Relaxed structures: NbWCo4

In NbWCo4, one Co atom in 24 (site 1 of 3) was replaced by Fe or Pd. All runs used one cell of 36 atoms, in which the atoms and the lattice relaxed.

NbWCo4 (P-3m1), relaxed in HISS:
{"group": "P-3m1", "cell": {"a": 4.632, "c": 7.725}, "sites": [["Co", "1a", 0, 0, 0], ["Co", "1b", 0, 0, 0.5], ["Co", "6i", 0.165, 0.3301, 0.7556], ["Nb", "2d", "1/3", "2/3", 0.4092], ["W", "2d", "1/3", "2/3", 0.0431]]}

Fe substituting for Co (site 1 of 3) in NbWCo4 (P-3m1), 1 in 24, spin-polarized, relaxed in r2SCAN:
{"group": "P-31m", "cell": {"a": 8.234, "c": 7.765}, "sites": [["Co", "1a", 0, 0, 0], ["Co", "2c", "1/3", "2/3", 0], ["Co", "2d", "1/3", "2/3", 0.5], ["Co", "6k", 0, 0.1703, 0.2477], ["Co", "12l", 0.1644, 0.4976, 0.247], ["Fe", "1b", 0, 0, 0.5], ["Nb", "6k", 0, 0.3353, 0.5692], ["W", "6k", 0, 0.3333, 0.952]]}

Fe substituting for Co (site 1 of 3) in NbWCo4 (P-3m1), 1 in 24, spin-polarized, relaxed in PBEsol:
{"group": "P-31m", "cell": {"a": 8.079, "c": 7.604}, "sites": [["Co", "1a", 0, 0, 0], ["Co", "2c", "1/3", "2/3", 0], ["Co", "2d", "1/3", "2/3", 0.5], ["Co", "6k", 0, 0.1682, 0.7498], ["Co", "12l", 0.1653, 0.4984, 0.7526], ["Fe", "1b", 0, 0, 0.5], ["Nb", "6k", 0, 0.3354, 0.4249], ["W", "6k", 0, 0.3329, 0.0575]]}

Fe substituting for Co (site 1 of 3) in NbWCo4 (P-3m1), 1 in 24, spin-polarized, relaxed in HSE06:
{"group": "P-31m", "cell": {"a": 8.35, "c": 7.825}, "sites": [["Co", "1a", 0, 0, 0], ["Co", "2c", "1/3", "2/3", 0], ["Co", "2d", "1/3", "2/3", 0.5], ["Co", "6k", 0, 0.1714, 0.7543], ["Co", "12l", 0.169, 0.4925, 0.7521], ["Fe", "1b", 0, 0, 0.5], ["Nb", "6k", 0, 0.3411, 0.4292], ["W", "6k", 0, 0.339, 0.0491]]}

Fe substituting for Co (site 1 of 3) in NbWCo4 (P-3m1), 1 in 24, spin-polarized, relaxed in HISS:
{"group": "P-31m", "cell": {"a": 8.375, "c": 7.86}, "sites": [["Co", "1a", 0, 0, 0], ["Co", "2c", "1/3", "2/3", 0], ["Co", "2d", "1/3", "2/3", 0.5], ["Co", "6k", 0, 0.169, 0.2465], ["Co", "12l", 0.1681, 0.492, 0.2478], ["Fe", "1b", 0, 0, 0.5], ["Nb", "6k", 0, 0.3431, 0.5723], ["W", "6k", 0, 0.3398, 0.9544]]}

Pd substituting for Co (site 1 of 3) in NbWCo4 (P-3m1), 1 in 24, relaxed in r2SCAN:
{"group": "P-31m", "cell": {"a": 8.11, "c": 7.723}, "sites": [["Co", "1a", 0, 0, 0], ["Co", "2c", "1/3", "2/3", 0], ["Co", "2d", "1/3", "2/3", 0.5], ["Co", "6k", 0, 0.1702, 0.7626], ["Co", "12l", 0.1657, 0.5001, 0.7524], ["Nb", "6k", 0, 0.3377, 0.4174], ["Pd", "1b", 0, 0, 0.5], ["W", "6k", 0, 0.3349, 0.0546]]}

Pd substituting for Co (site 1 of 3) in NbWCo4 (P-3m1), 1 in 24, relaxed in PBEsol:
{"group": "P-31m", "cell": {"a": 8.085, "c": 7.681}, "sites": [["Co", "1a", 0, 0, 0], ["Co", "2c", "1/3", "2/3", 0], ["Co", "2d", "1/3", "2/3", 0.5], ["Co", "6k", 0, 0.1706, 0.7619], ["Co", "12l", 0.1654, 0.4998, 0.7521], ["Nb", "6k", 0, 0.3374, 0.4202], ["Pd", "1b", 0, 0, 0.5], ["W", "6k", 0, 0.3348, 0.0556]]}

Pd substituting for Co (site 1 of 3) in NbWCo4 (P-3m1), 1 in 24, relaxed in HSE06:
{"group": "P-31m", "cell": {"a": 8.075, "c": 7.748}, "sites": [["Co", "1a", 0, 0, 0], ["Co", "2c", "1/3", "2/3", 0], ["Co", "2d", "1/3", "2/3", 0.5], ["Co", "6k", 0, 0.1684, 0.2353], ["Co", "12l", 0.167, 0.5017, 0.2467], ["Nb", "6k", 0, 0.3386, 0.5943], ["Pd", "1b", 0, 0, 0.5], ["W", "6k", 0, 0.3348, 0.9518]]}

Pd substituting for Co (site 1 of 3) in NbWCo4 (P-3m1), 1 in 24, relaxed in HISS:
{"group": "P-31m", "cell": {"a": 8.043, "c": 7.813}, "sites": [["Co", "1a", 0, 0, 0], ["Co", "2c", "1/3", "2/3", 0], ["Co", "2d", "1/3", "2/3", 0.5], ["Co", "6k", 0, 0.1671, 0.7662], ["Co", "12l", 0.1682, 0.5023, 0.7547], ["Nb", "6k", 0, 0.3403, 0.402], ["Pd", "1b", 0, 0, 0.5], ["W", "6k", 0, 0.3347, 0.0411]]}
